Relaxed structures: TaZrCu

One point defect at a time was put into TaZrCu: Zr-on-Cu antisite; Zr vacancy; Ta-on-Zr antisite. The perfect cell has 27 atoms. Its lattice was held, and the atoms relaxed.

A neutral Zr-on-Cu antisite in TaZrCu (I4mm), 27-atom cell, relaxed in PBEsol:
{"group": "I4mm", "cell": {"a": 8.641, "c": 12.229}, "sites": [["Cu", "8c", 0.1578, 0.1578, 0.5043], ["Cu", "8d", 0, 0.3454, 0.006], ["Ta", "2a", 0, 0, 0.6593], ["Ta", "8c", 0.1765, 0.1765, 0.1522], ["Ta", "8d", 0, 0.3323, 0.6541], ["Zr", "2a", 0, 0, 0.0118], ["Zr", "2a", 0, 0, 0.3215], ["Zr", "8c", 0.1703, 0.1703, 0.8421], ["Zr", "8d", 0, 0.3306, 0.3432]]}

A neutral Zr vacancy in TaZrCu (I4mm), 27-atom cell, relaxed in PBEsol:
{"group": "I4mm", "cell": {"a": 8.641, "c": 12.229}, "sites": [["Cu", "2a", 0, 0, 0.6742], ["Cu", "8c", 0.1626, 0.1626, 0.1757], ["Cu", "8d", 0, 0.3419, 0.6682], ["Ta", "2a", 0, 0, 0.3228], ["Ta", "8c", 0.1681, 0.1681, 0.817], ["Ta", "8d", 0, 0.3371, 0.322], ["Zr", "8c", 0.1683, 0.1683, 0.5098], ["Zr", "8d", 0, 0.309, 0.006]]}

A neutral Ta-on-Zr antisite in TaZrCu (I4mm), 27-atom cell, relaxed in PBEsol:
{"group": "I4mm", "cell": {"a": 8.641, "c": 12.229}, "sites": [["Cu", "2a", 0, 0, 0.6718], ["Cu", "8c", 0.1605, 0.1605, 0.1709], ["Cu", "8d", 0, 0.3359, 0.6726], ["Ta", "2a", 0, 0, 0.0004], ["Ta", "2a", 0, 0, 0.322], ["Ta", "8c", 0.1667, 0.1667, 0.8187], ["Ta", "8d", 0, 0.3333, 0.3205], ["Zr", "8c", 0.1667, 0.1667, 0.5098], ["Zr", "8d", 0, 0.3295, 0.0089]]}
